Relaxed structures: TiSi

In TiSi, every Ti atom was replaced by Zr or La. Each began in the structure of TiSi, and the atoms and the lattice relaxed within its symmetry.

TiSi (Pnma), relaxed in PBEsol (VASP):
{"group": "Pnma", "cell": {"a": 6.455, "b": 3.621, "c": 4.964}, "sites": [["Si", "4c", 0.0441, 0.25, 0.6464], ["Ti", "4c", 0.1761, 0.25, 0.1294]]}

ZrSi (Pnma), relaxed in PBEsol (VASP):
{"group": "Pnma", "cell": {"a": 6.949, "b": 3.773, "c": 5.281}, "sites": [["Si", "4c", 0.0426, 0.25, 0.6383], ["Zr", "4c", 0.1759, 0.25, 0.1256]]}

LaSi (Pnma), relaxed in PBEsol (VASP):
{"group": "Pnma", "cell": {"a": 8.352, "b": 3.961, "c": 5.987}, "sites": [["La", "4c", 0.1793, 0.25, 0.1127], ["Si", "4c", 0.0334, 0.25, 0.6171]]}

LaSi (Pnma), relaxed in LDA (CP2K):
{"group": "Pnma", "cell": {"a": 8.341, "b": 3.946, "c": 5.984}, "sites": [["La", "4c", 0.1789, 0.25, 0.1125], ["Si", "4c", 0.0335, 0.25, 0.6166]]}

ZrSi (Pnma), held on the lattice of TiSi, relaxed in PBEsol (VASP):
{"group": "Pnma", "cell": {"a": 6.455, "b": 3.621, "c": 4.964}, "sites": [["Si", "4c", 0.0425, 0.25, 0.6373], ["Zr", "4c", 0.1745, 0.25, 0.1262]]}

ZrSi (Pnma), held on the lattice of TiSi, relaxed in LDA (GPAW):
{"group": "Pnma", "cell": {"a": 6.406, "b": 3.593, "c": 4.928}, "sites": [["Si", "4c", 0.0427, 0.25, 0.6377], ["Zr", "4c", 0.1744, 0.25, 0.1262]]}
